Relaxed structures: Cu2CdGeSe4

In Cu2CdGeSe4, one Cu atom in 8 was replaced by Co or Hg. All runs used one cell of 32 atoms, in which the atoms and the lattice relaxed.

Co substituting for Cu in Cu2CdGeSe4 (I-42m), 1 in 8, spin-polarized, relaxed in PBEsol (VASP):
{"group": "I-4", "cell": {"a": 8.12, "c": 22.045}, "sites": [["Cd", "8g", 0.2479, 0.7518, 0.8751], ["Co", "2c", 0, 0.5, 0.25], ["Cu", "2a", 0, 0, 0], ["Cu", "2b", 0, 0, 0.5], ["Cu", "2d", 0, 0.5, 0.75], ["Cu", "4e", 0, 0, 0.25], ["Cu", "4f", 0, 0.5, 0.5009], ["Ge", "8g", 0.2487, 0.2504, 0.3747], ["Se", "8g", 0.0141, 0.2546, 0.3047], ["Se", "8g", 0.016, 0.751, 0.557], ["Se", "8g", 0.0175, 0.7494, 0.0561], ["Se", "8g", 0.018, 0.2501, 0.8062]]}

Hg substituting for Cu in Cu2CdGeSe4 (I-42m), 1 in 8, relaxed in PBEsol (VASP):
{"group": "I-4", "cell": {"a": 8.199, "c": 22.298}, "sites": [["Cd", "8g", 0.2408, 0.748, 0.8785], ["Cu", "2a", 0, 0, 0], ["Cu", "2b", 0, 0, 0.5], ["Cu", "2d", 0, 0.5, 0.75], ["Cu", "4e", 0, 0, 0.2457], ["Cu", "4f", 0, 0.5, 0.0017], ["Ge", "8g", 0.2443, 0.2518, 0.8774], ["Hg", "2c", 0, 0.5, 0.25], ["Se", "8g", 0.0127, 0.2276, 0.3132], ["Se", "8g", 0.0155, 0.2522, 0.8066], ["Se", "8g", 0.0155, 0.7509, 0.0559], ["Se", "8g", 0.0168, 0.7481, 0.5539]]}
